Relaxed structures: Co2NBr

In Co2NBr, every Co atom was replaced by Mn or Ni. Each began in the structure of Co2NBr, and the atoms and the lattice relaxed within its symmetry.

Co2NBr (P3m1), spin-polarized, unstable to distortion according to a learned potential, relaxed in PBEsol (Quantum ESPRESSO) (doubtful):
{"group": "P3m1", "cell": {"a": 3.205, "c": 6.008}, "sites": [["Br", "1b", "1/3", "2/3", 0.8409], ["Co", "1a", 0, 0, 0.1071], ["Co", "1b", "1/3", "2/3", 0.4141], ["N", "1a", 0, 0, 0.3985]]}

Mn2NBr (P3m1), held on the lattice of Co2NBr, spin-polarized, relaxed in PBEsol (Quantum ESPRESSO):
{"group": "P3m1", "cell": {"a": 3.205, "c": 6.009}, "sites": [["Br", "1b", "1/3", "2/3", 0.8254], ["Mn", "1a", 0, 0, 0.1088], ["Mn", "1b", "1/3", "2/3", 0.4185], ["N", "1a", 0, 0, 0.408]]}
